Relaxed structures: Sc5Al3N8

One point defect at a time was put into Sc5Al3N8: N vacancy (next to 2 Al and 2 Sc); Sc vacancy (site 2 of 4); O interstitial. The perfect cell has 32 atoms. Its lattice was held, and the atoms relaxed.

Sc5Al3N8 (P-4), relaxed in r2SCAN:
{"group": "P-4", "cell": {"a": 4.715, "c": 9.239}, "sites": [["Al", "1d", 0.5, 0.5, 0.5], ["Al", "2g", 0, 0.5, 0.7417], ["N", "4h", 0.2325, 0.7358, 0.8638], ["N", "4h", 0.2477, 0.2823, 0.6203], ["Sc", "1a", 0, 0, 0], ["Sc", "1b", 0, 0, 0.5], ["Sc", "1c", 0.5, 0.5, 0], ["Sc", "2g", 0, 0.5, 0.2587]]}

Sc5Al3N8 (P-4), relaxed in PBEsol:
{"group": "P-4", "cell": {"a": 4.698, "c": 9.217}, "sites": [["Al", "1d", 0.5, 0.5, 0.5], ["Al", "2g", 0, 0.5, 0.7422], ["N", "4h", 0.2339, 0.7368, 0.8646], ["N", "4h", 0.248, 0.2799, 0.6206], ["Sc", "1a", 0, 0, 0], ["Sc", "1b", 0, 0, 0.5], ["Sc", "1c", 0.5, 0.5, 0], ["Sc", "2g", 0, 0.5, 0.258]]}

Sc5Al3N8 (P-4), relaxed in r2SCAN+D3(BJ):
{"group": "P-4", "cell": {"a": 4.701, "c": 9.201}, "sites": [["Al", "1d", 0.5, 0.5, 0.5], ["Al", "2g", 0, 0.5, 0.7417], ["N", "4h", 0.2326, 0.7358, 0.8637], ["N", "4h", 0.2477, 0.2824, 0.6203], ["Sc", "1a", 0, 0, 0], ["Sc", "1b", 0, 0, 0.5], ["Sc", "1c", 0.5, 0.5, 0], ["Sc", "2g", 0, 0.5, 0.2588]]}

A neutral N vacancy (next to 2 Al and 2 Sc) in Sc5Al3N8 (P-4), 32-atom cell, spin-polarized, relaxed in r2SCAN:
31
Lattice="-4.7148 4.7148 0 -4.7148 -4.7148 0 4.7148 0 9.2389" pbc="T T T"
Sc -2.372 -2.338 0.023
Sc -4.718 0.012 0.015
Sc -4.697 4.69 -0.001
N -3.508 3.459 1.177
N -3.619 -1.219 1.292
N -1.062 1.222 1.285
N -5.805 1.286 1.273
Al -4.633 2.391 2.31
Al -4.715 -2.348 2.402
Sc -7.069 0.01 2.391
Sc -2.343 -0.02 2.411
N -3.566 -3.388 3.538
N -5.881 -1.314 3.512
N -3.544 1.347 3.485
Sc -0.016 -0.052 4.577
Sc -4.711 0.012 4.62
Al -2.358 2.367 4.599
Al -2.44 -2.357 4.695
N -1.337 -3.532 5.736
N 1.324 -1.153 5.705
N -1.362 1.131 5.681
N -3.457 -1.175 5.808
Sc 0.014 -2.35 6.845
Al -2.369 -0.007 6.861
Al 2.344 0 6.852
Sc -0.054 2.321 6.862
N -1.221 -1.088 7.968
N -3.464 1.11 7.99
N 1.232 1.08 7.976
N -1.27 3.618 7.984
Sc -2.304 -2.395 9.205

A neutral N vacancy (next to 2 Al and 2 Sc) in Sc5Al3N8 (P-4), 32-atom cell, spin-polarized, relaxed in PBEsol:
31
Lattice="-4.6985 4.6985 0 -4.6985 -4.6985 0 4.6985 0 9.2171" pbc="T T T"
Sc -2.361 -2.335 0.016
Sc -4.696 0.011 0.012
Sc -4.691 4.685 0.002
N -3.533 3.462 1.208
N -3.599 -1.221 1.279
N -1.083 1.216 1.283
N -5.801 1.26 1.259
Al -4.634 2.343 2.296
Al -4.699 -2.341 2.387
Sc -7.041 0.006 2.374
Sc -2.366 0.014 2.378
N -3.551 -3.387 3.529
N -5.858 -1.301 3.506
N -3.539 1.335 3.487
Sc -4.696 0.009 4.614
Sc -0.009 -0.032 4.573
Al -2.348 2.362 4.595
Al -2.412 -2.377 4.675
N -1.31 -3.522 5.727
N 1.306 -1.144 5.694
N -1.329 1.132 5.673
N -3.414 -1.167 5.756
Sc 0.014 -2.341 6.842
Al -2.349 -0.004 6.849
Al 2.339 0.003 6.843
Sc -0.032 2.325 6.841
N -1.218 -1.096 7.965
N -3.456 1.105 7.971
N 1.228 1.094 7.96
N -1.249 3.597 7.963
Sc -2.319 -2.375 9.202

A neutral N vacancy (next to 2 Al and 2 Sc) in Sc5Al3N8 (P-4), 32-atom cell, spin-polarized, relaxed in r2SCAN+D3(BJ):
31
Lattice="-4.7012 4.7012 0 -4.7012 -4.7012 0 4.7012 0 9.201" pbc="T T T"
Sc -2.367 -2.329 0.021
Sc -4.706 0.016 0.019
N -3.5 3.448 1.173
N -3.608 -1.213 1.288
N -1.059 1.213 1.283
N -5.792 1.287 1.271
Al -4.624 2.388 2.308
Al -4.701 -2.342 2.393
Sc -7.051 0.011 2.381
Sc -2.333 -0.025 2.409
N -3.554 -3.376 3.523
N -5.865 -1.31 3.497
N -3.534 1.341 3.471
Sc -0.017 -0.054 4.553
Sc -4.699 0.012 4.602
Al -2.352 2.359 4.579
Al -2.426 -2.345 4.671
N -1.331 -3.52 5.713
N 1.32 -1.149 5.68
N -1.357 1.125 5.655
N -3.447 -1.172 5.782
Sc 0.014 -2.341 6.817
Al -2.362 -0.007 6.833
Al 2.338 0 6.822
Sc -0.053 2.312 6.831
N -1.218 -1.084 7.938
N 1.229 1.077 7.944
N -1.266 3.606 7.948
N -3.454 1.107 7.956
Sc -2.297 -2.391 9.169
Sc 0.018 4.675 9.198

A neutral Sc vacancy (site 2 of 4) in Sc5Al3N8 (P-4), 32-atom cell, spin-polarized, relaxed in r2SCAN (doubtful: the cell, or its vacuum, may be too small for this result):
{"group": "I-4", "cell": {"a": 6.668, "c": 18.478}, "sites": [["Al", "4f", 0, 0.5, 0.0074], ["Al", "8g", 0.2358, 0.738, 0.6161], ["N", "8g", 0.0133, 0.2574, 0.8206], ["N", "8g", 0.0143, 0.7246, 0.5525], ["N", "8g", 0.0178, 0.7396, 0.0646], ["N", "8g", 0.0241, 0.1743, 0.3321], ["Sc", "2a", 0, 0, 0], ["Sc", "2b", 0, 0, 0.5], ["Sc", "2d", 0, 0.5, 0.75], ["Sc", "4e", 0, 0, 0.2413], ["Sc", "8g", 0.2383, 0.2503, 0.6185]]}

A neutral Sc vacancy (site 2 of 4) in Sc5Al3N8 (P-4), 32-atom cell, spin-polarized, relaxed in PBEsol (doubtful: the cell, or its vacuum, may be too small for this result):
{"group": "I-4", "cell": {"a": 6.645, "c": 18.434}, "sites": [["Al", "4e", 0, 0, 0.2417], ["Al", "8g", 0.2342, 0.2374, 0.366], ["N", "8g", 0.0121, 0.7582, 0.5703], ["N", "8g", 0.0121, 0.2248, 0.3021], ["N", "8g", 0.017, 0.2413, 0.8152], ["N", "8g", 0.023, 0.6677, 0.0828], ["Sc", "2b", 0, 0, 0.5], ["Sc", "2c", 0, 0.5, 0.25], ["Sc", "2d", 0, 0.5, 0.75], ["Sc", "4f", 0, 0.5, 0.5092], ["Sc", "8g", 0.2377, 0.7505, 0.3686]]}

A neutral Sc vacancy (site 2 of 4) in Sc5Al3N8 (P-4), 32-atom cell, spin-polarized, relaxed in r2SCAN+D3(BJ) (doubtful: the cell, or its vacuum, may be too small for this result):
{"group": "I-4", "cell": {"a": 6.649, "c": 18.402}, "sites": [["Al", "4f", 0, 0.5, 0.0075], ["Al", "8g", 0.2359, 0.7378, 0.6162], ["N", "8g", 0.0128, 0.2576, 0.8207], ["N", "8g", 0.0143, 0.7247, 0.5525], ["N", "8g", 0.0177, 0.7396, 0.0647], ["N", "8g", 0.0246, 0.1751, 0.3317], ["Sc", "2a", 0, 0, 0], ["Sc", "2b", 0, 0, 0.5], ["Sc", "2d", 0, 0.5, 0.75], ["Sc", "4e", 0, 0, 0.241], ["Sc", "8g", 0.2384, 0.2497, 0.6186]]}

A neutral O interstitial in Sc5Al3N8 (P-4), 32-atom cell, relaxed in r2SCAN:
33
Lattice="-4.7148 4.7148 0 -4.7148 -4.7148 0 4.7148 0 9.2389" pbc="T T T"
Sc -2.41 -2.392 0.037
Sc -4.781 -0.049 0.039
Sc -4.702 4.668 0.004
N -7.796 -1.019 0.801
N -3.66 -1.274 1.288
N -1.109 1.188 1.288
N -5.809 1.274 1.315
O -4.102 3.639 1.871
Al -4.761 -2.389 2.41
Sc -2.392 -0.045 2.419
Sc -7.078 0.021 2.451
Al -4.906 2.219 2.632
N -5.925 -1.368 3.523
N -3.601 -3.374 3.561
N -3.603 1.254 3.575
N -1.294 -1.375 3.654
Sc -0.038 -0.02 4.632
Al -2.383 2.316 4.629
Al -2.451 -2.405 4.725
Sc -4.758 -0.099 4.695
N 1.324 -1.193 5.694
N -1.376 1.136 5.743
N -1.377 -3.615 5.767
N -3.458 -1.232 5.843
Sc 0.015 -2.387 6.782
Al 2.315 -0.079 6.863
Al -2.388 -0.035 6.874
Sc -0.064 2.284 6.918
N -1.196 -1.132 7.899
N 1.181 0.984 7.984
N -3.505 1.099 7.964
N -1.289 3.579 8.029
Sc -2.204 -2.539 9.057

A neutral O interstitial in Sc5Al3N8 (P-4), 32-atom cell, relaxed in PBEsol:
33
Lattice="-4.6985 4.6985 0 -4.6985 -4.6985 0 4.6985 0 9.2171" pbc="T T T"
Sc -2.401 -2.383 0.038
Sc -4.764 -0.05 0.039
Sc -4.687 4.653 0.002
N -7.776 -1.027 0.8
N -3.638 -1.263 1.279
N -1.109 1.182 1.277
N -5.799 1.26 1.304
O -4.092 3.631 1.855
Al -4.743 -2.378 2.398
Sc -7.057 0.02 2.439
Sc -2.38 -0.042 2.406
Al -4.897 2.204 2.628
N -3.587 -3.371 3.55
N -5.904 -1.351 3.511
N -1.291 -1.354 3.642
N -3.586 1.239 3.563
Sc -0.038 -0.017 4.624
Al -2.372 2.308 4.617
Al -2.442 -2.396 4.716
Sc -4.738 -0.099 4.683
N 1.309 -1.188 5.68
N -1.36 1.135 5.735
N -1.359 -3.601 5.754
N -3.456 -1.229 5.835
Sc 0.017 -2.379 6.773
Al 2.308 -0.079 6.85
Al -2.379 -0.033 6.864
Sc -0.064 2.277 6.91
N -1.185 -1.133 7.886
N 1.172 0.984 7.971
N -3.496 1.102 7.954
N -1.28 3.561 8.017
Sc -2.196 -2.531 9.033

A neutral O interstitial in Sc5Al3N8 (P-4), 32-atom cell, relaxed in r2SCAN+D3(BJ):
33
Lattice="-4.7012 4.7012 0 -4.7012 -4.7012 0 4.7012 0 9.201" pbc="T T T"
Sc -2.405 -2.384 0.037
Sc -4.771 -0.05 0.04
Sc -4.687 4.653 0.005
N -7.766 -1.014 0.795
N -3.651 -1.27 1.283
N -1.106 1.183 1.284
N -5.791 1.273 1.308
O -4.086 3.631 1.865
Al -4.748 -2.382 2.399
Sc -7.055 0.025 2.443
Sc -2.386 -0.046 2.41
Al -4.89 2.214 2.622
N -3.591 -3.361 3.547
N -5.907 -1.364 3.508
N -1.29 -1.371 3.641
N -3.592 1.25 3.56
Sc -0.038 -0.018 4.613
Al -2.375 2.309 4.608
Al -2.445 -2.398 4.708
Sc -4.743 -0.1 4.677
N -1.374 -3.605 5.744
N 1.321 -1.189 5.667
N -1.373 1.132 5.72
N -3.449 -1.23 5.821
Sc 0.016 -2.38 6.751
Al 2.307 -0.079 6.835
Al -2.382 -0.035 6.846
Sc -0.066 2.277 6.891
N -1.193 -1.13 7.864
N -3.496 1.097 7.93
N 1.175 0.979 7.951
N -1.286 3.57 7.997
Sc -2.196 -2.537 9.017
